Relaxed structures: MgZn4SSe4

Biaxial strain was applied to MgZn4SSe4 in the (10-10) plane. Positive strain is tensile. Indices refer to the conventional cell of the ordered crystal (R3m). The atoms and the rest of the lattice relaxed, so that the only stress is the imposed one.

MgZn4SSe4 (R3m), relaxed in r2SCAN (VASP):
{"group": "R3m", "cell": {"a": 4.0, "c": 49.19}, "sites": [["Mg", "3a", 0, 0, 0.3989], ["S", "3a", 0, 0, 0.9486], ["Se", "3a", 0, 0, 0.1518], ["Se", "3a", 0, 0, 0.3466], ["Se", "3a", 0, 0, 0.5516], ["Se", "3a", 0, 0, 0.752], ["Zn", "3a", 0, 0, 0.2015], ["Zn", "3a", 0, 0, 0.6014], ["Zn", "3a", 0, 0, 0.8017], ["Zn", "3a", 0, 0, 0.996]]}

MgZn4SSe4 (R3m), relaxed in PBEsol (VASP):
{"group": "R3m", "cell": {"a": 3.98, "c": 49.064}, "sites": [["Mg", "3a", 0, 0, 0.3987], ["S", "3a", 0, 0, 0.9485], ["Se", "3a", 0, 0, 0.1519], ["Se", "3a", 0, 0, 0.3462], ["Se", "3a", 0, 0, 0.5517], ["Se", "3a", 0, 0, 0.7523], ["Zn", "3a", 0, 0, 0.2016], ["Zn", "3a", 0, 0, 0.6015], ["Zn", "3a", 0, 0, 0.8019], ["Zn", "3a", 0, 0, 0.9957]]}

MgZn4SSe4 (R3m), -1.5% biaxial strain in the (10-10) plane, relaxed in r2SCAN (VASP):
{"group": "Cm", "cell": {"a": 7.017, "b": 3.94, "c": 16.348, "beta": 98.9}, "sites": [["Mg", "2a", 0.0993, 0.5, 0.8032], ["S", "2a", 0.0519, 0, 0.1546], ["Se", "2a", 0.1555, 0.5, 0.9607], ["Se", "2a", 0.2493, 0, 0.7451], ["Se", "2a", 0.3501, 0.5, 0.5452], ["Se", "2a", 0.449, 0, 0.3456], ["Zn", "2a", 0.0037, 0, 0.0114], ["Zn", "2a", 0.1978, 0, 0.5946], ["Zn", "2a", 0.2964, 0.5, 0.3947], ["Zn", "2a", 0.3969, 0, 0.1949]]}

MgZn4SSe4 (R3m), -1.5% biaxial strain in the (10-10) plane, relaxed in PBEsol (VASP):
{"group": "Cm", "cell": {"a": 6.987, "b": 3.92, "c": 16.304, "beta": 98.88}, "sites": [["Mg", "2a", 0.0994, 0.5, 0.8037], ["S", "2a", 0.0533, 0, 0.1552], ["Se", "2a", 0.1556, 0.5, 0.9618], ["Se", "2a", 0.2489, 0, 0.7438], ["Se", "2a", 0.3491, 0.5, 0.5447], ["Se", "2a", 0.4493, 0, 0.3454], ["Zn", "2a", 0.0035, 0, 0.0122], ["Zn", "2a", 0.1963, 0, 0.5938], ["Zn", "2a", 0.2965, 0.5, 0.3945], ["Zn", "2a", 0.3981, 0, 0.1947]]}

MgZn4SSe4 (R3m), -0.75% biaxial strain in the (10-10) plane, relaxed in r2SCAN (VASP):
{"group": "Cm", "cell": {"a": 6.97, "b": 3.97, "c": 16.452, "beta": 98.41}, "sites": [["Mg", "2a", 0.1002, 0.5, 0.8032], ["S", "2a", 0.0517, 0, 0.1545], ["Se", "2a", 0.1567, 0.5, 0.9605], ["Se", "2a", 0.2486, 0, 0.7444], ["Se", "2a", 0.3489, 0.5, 0.5449], ["Se", "2a", 0.4468, 0, 0.3455], ["Zn", "2a", 0.0065, 0, 0.0119], ["Zn", "2a", 0.1979, 0, 0.5946], ["Zn", "2a", 0.2952, 0.5, 0.3952], ["Zn", "2a", 0.3976, 0, 0.1954]]}

MgZn4SSe4 (R3m), -0.75% biaxial strain in the (10-10) plane, relaxed in PBEsol (VASP):
{"group": "Cm", "cell": {"a": 6.94, "b": 3.95, "c": 16.409, "beta": 98.43}, "sites": [["Mg", "2a", 0.1003, 0.5, 0.8039], ["S", "2a", 0.0526, 0, 0.1549], ["Se", "2a", 0.1548, 0.5, 0.9616], ["Se", "2a", 0.2482, 0, 0.7435], ["Se", "2a", 0.3483, 0.5, 0.5444], ["Se", "2a", 0.4488, 0, 0.3452], ["Zn", "2a", 0.004, 0, 0.0125], ["Zn", "2a", 0.1969, 0, 0.594], ["Zn", "2a", 0.2975, 0.5, 0.3948], ["Zn", "2a", 0.3985, 0, 0.1951]]}

MgZn4SSe4 (R3m), +0.75% biaxial strain in the (10-10) plane, relaxed in r2SCAN (VASP):
{"group": "Cm", "cell": {"a": 6.884, "b": 4.03, "c": 16.667, "beta": 97.58}, "sites": [["Mg", "2a", 0.1016, 0.5, 0.8036], ["S", "2a", 0.0503, 0, 0.1538], ["Se", "2a", 0.1544, 0.5, 0.9602], ["Se", "2a", 0.2471, 0, 0.7441], ["Se", "2a", 0.3474, 0.5, 0.5445], ["Se", "2a", 0.4474, 0, 0.345], ["Zn", "2a", 0.0064, 0, 0.0123], ["Zn", "2a", 0.1988, 0, 0.5952], ["Zn", "2a", 0.2987, 0.5, 0.3956], ["Zn", "2a", 0.3979, 0, 0.1957]]}

MgZn4SSe4 (R3m), +0.75% biaxial strain in the (10-10) plane, relaxed in PBEsol (VASP):
{"group": "Cm", "cell": {"a": 6.849, "b": 4.01, "c": 16.621, "beta": 97.55}, "sites": [["Mg", "2a", 0.1022, 0.5, 0.8042], ["S", "2a", 0.0509, 0, 0.1543], ["Se", "2a", 0.1532, 0.5, 0.9612], ["Se", "2a", 0.247, 0, 0.7428], ["Se", "2a", 0.3474, 0.5, 0.5439], ["Se", "2a", 0.4478, 0, 0.3448], ["Zn", "2a", 0.0049, 0, 0.0131], ["Zn", "2a", 0.1987, 0, 0.5945], ["Zn", "2a", 0.2991, 0.5, 0.3954], ["Zn", "2a", 0.3988, 0, 0.1958]]}

MgZn4SSe4 (R3m), +1.5% biaxial strain in the (10-10) plane, relaxed in r2SCAN (VASP):
{"group": "Cm", "cell": {"a": 6.842, "b": 4.06, "c": 16.773, "beta": 97.13}, "sites": [["Mg", "2a", 0.1024, 0.5, 0.8037], ["S", "2a", 0.0502, 0, 0.1537], ["Se", "2a", 0.1542, 0.5, 0.9601], ["Se", "2a", 0.2464, 0, 0.7437], ["Se", "2a", 0.3465, 0.5, 0.5443], ["Se", "2a", 0.4465, 0, 0.3448], ["Zn", "2a", 0.0073, 0, 0.0126], ["Zn", "2a", 0.199, 0, 0.5952], ["Zn", "2a", 0.2987, 0.5, 0.3957], ["Zn", "2a", 0.3988, 0, 0.196]]}

MgZn4SSe4 (R3m), +1.5% biaxial strain in the (10-10) plane, relaxed in PBEsol (VASP):
{"group": "Cm", "cell": {"a": 6.806, "b": 4.04, "c": 16.728, "beta": 97.11}, "sites": [["Mg", "2a", 0.103, 0.5, 0.8042], ["S", "2a", 0.0503, 0, 0.1541], ["Se", "2a", 0.1527, 0.5, 0.9611], ["Se", "2a", 0.2464, 0, 0.7426], ["Se", "2a", 0.3467, 0.5, 0.5437], ["Se", "2a", 0.4472, 0, 0.3446], ["Zn", "2a", 0.0055, 0, 0.0134], ["Zn", "2a", 0.1993, 0, 0.5946], ["Zn", "2a", 0.2997, 0.5, 0.3956], ["Zn", "2a", 0.3991, 0, 0.1961]]}

MgZn4SSe4 (R3m), +1.5% biaxial strain in the (10-10) plane, other dimensions held, relaxed in r2SCAN (VASP):
{"group": "Cm", "cell": {"a": 6.928, "b": 4.06, "c": 16.804, "beta": 97.9}, "sites": [["Mg", "2a", 0.3961, 0, 0.1966], ["S", "2a", 0.4503, 0.5, 0.8463], ["Se", "2a", 0.0513, 0.5, 0.6549], ["Se", "2a", 0.1528, 0, 0.4555], ["Se", "2a", 0.2513, 0.5, 0.256], ["Se", "2a", 0.3486, 0, 0.0397], ["Zn", "2a", 0.1023, 0.5, 0.8041], ["Zn", "2a", 0.1994, 0, 0.6044], ["Zn", "2a", 0.3013, 0.5, 0.4048], ["Zn", "2a", 0.4966, 0.5, 0.9877]]}

MgZn4SSe4 (R3m), +1.5% biaxial strain in the (10-10) plane, other dimensions held, relaxed in PBEsol (VASP):
{"group": "Cm", "cell": {"a": 6.894, "b": 4.04, "c": 16.758, "beta": 97.88}, "sites": [["Mg", "2a", 0.397, 0, 0.1961], ["S", "2a", 0.4495, 0.5, 0.8458], ["Se", "2a", 0.0522, 0.5, 0.6551], ["Se", "2a", 0.1522, 0, 0.456], ["Se", "2a", 0.2528, 0.5, 0.2572], ["Se", "2a", 0.3482, 0, 0.0387], ["Zn", "2a", 0.1012, 0.5, 0.8041], ["Zn", "2a", 0.2004, 0, 0.6046], ["Zn", "2a", 0.3003, 0.5, 0.4055], ["Zn", "2a", 0.496, 0.5, 0.9869]]}
